Relaxed structures: NbC

In NbC, a fraction x of the Nb atoms was replaced by W. Every composition used one cell of 8 atoms with 4 of these sites, and the atoms and the lattice relaxed.

Nb3WC4 (Pm-3m), relaxed in PBEsol (VASP):
{"group": "Pm-3m", "cell": {"a": 4.419}, "sites": [["C", "1b", 0.5, 0.5, 0.5], ["C", "3d", 0, 0, 0.5], ["Nb", "3c", 0, 0.5, 0.5], ["W", "1a", 0, 0, 0]]}
